Relaxed structures: GeSi2N4

One point defect at a time was put into GeSi2N4: N vacancy (site 1 of 4); Ge-on-Si antisite (site 1 of 2); Ge vacancy. The perfect cell has 28 atoms. Its lattice was held, and the atoms relaxed.

A neutral N vacancy (site 1 of 4) in GeSi2N4 (Cc), 28-atom cell, spin-polarized, relaxed in PBE (GPAW):
27
Lattice="-6.6014 0 -0.0085 0.006 -4.7098 4.7048 0.006 4.7098 4.7048" pbc="T T T"
Si -5.891 1.219 1.255
Si -4.934 -1.72 1.721
N -4.805 0.032 1.998
N -1.817 -0.327 2.405
N -0.303 2.05 2.443
N -3.143 2.465 2.572
N -6.305 -2.256 2.686
Ge -3.311 0.628 2.965
Si -0.785 -1.145 3.554
Si -3.222 -2.851 4.026
Si -6.577 1.722 4.152
N -6.383 -0.012 4.394
N -0.156 -4.372 4.744
N -1.782 -2.067 4.706
N -5.15 2.66 4.694
N -3.488 0.296 4.761
N -1.424 2.26 5.015
Ge -4.888 -0.962 5.223
Ge -1.663 4.105 5.288
Si -2.493 1.15 5.874
Si -1.656 -1.736 6.462
N -1.495 -0.012 6.743
N -5.096 -0.358 7.036
N -3.489 2.103 7
Ge -6.558 0.605 7.602
Si -4.147 -1.133 8.234
N -3.166 0.103 9.071

A neutral Ge-on-Si antisite (site 1 of 2) in GeSi2N4 (Cc), 28-atom cell, relaxed in PBE (GPAW):
28
Lattice="-6.6014 0 -0.0085 0.006 -4.7098 4.7048 0.006 4.7098 4.7048" pbc="T T T"
N -4.793 0.067 2.057
N -0.216 2.086 2.321
N -1.822 -0.307 2.416
N -3.07 2.471 2.619
N -6.463 -2.291 2.658
Ge -3.29 0.66 2.96
Si -0.855 -1.175 3.563
Si -3.283 -2.97 4.11
Si -0.004 1.743 4.055
N -6.455 0.016 4.369
N -5.158 2.609 4.587
N -1.862 -2.084 4.71
N -0.15 -4.416 4.779
N -3.446 0.326 4.765
N -4.731 -2.438 4.957
N -1.417 2.249 4.971
Ge -4.948 -0.61 5.278
Ge -1.647 4.07 5.315
Si -5.775 -3.512 5.882
Si -2.436 1.154 5.902
Si -1.64 -1.755 6.439
Ge -4.938 2.951 6.43
N -1.473 -0.04 6.736
N -5.099 -0.292 7.088
N -3.414 2.04 7.075
Ge -0.001 0.598 7.673
Si -4.111 -1.157 8.216
N -3.139 0.007 9.104

A neutral Ge vacancy in GeSi2N4 (Cc), 28-atom cell, spin-polarized, relaxed in PBE (GPAW):
27
Lattice="-6.6014 0 -0.0085 0.006 -4.7098 4.7048 0.006 4.7098 4.7048" pbc="T T T"
Ge -1.683 -0.593 0.654
Si -5.776 1.144 1.205
Si -4.941 -1.748 1.743
N -4.877 -0.056 2.038
N -0.235 2.051 2.336
N -1.797 -0.25 2.442
N -3.103 2.496 2.575
N -6.345 -2.292 2.659
Si -0.814 -1.167 3.519
Si -4.12 3.496 3.533
Si -3.297 -2.948 4.099
Si 0.003 1.749 4.073
N -6.395 0.016 4.332
N -1.872 -2.039 4.686
N -3.384 0.26 4.727
N -5.127 2.565 4.7
N -0.217 -4.339 4.752
N -1.452 2.29 4.93
N -4.707 -2.446 5.022
Ge -4.888 -0.599 5.286
Si -2.46 1.164 5.866
Si -1.672 -1.752 6.447
N -1.436 -0.006 6.687
N -3.448 2.11 7.043
N -5.133 -0.357 7.12
Ge 0.01 0.609 7.658
N -3.196 0.018 9.14
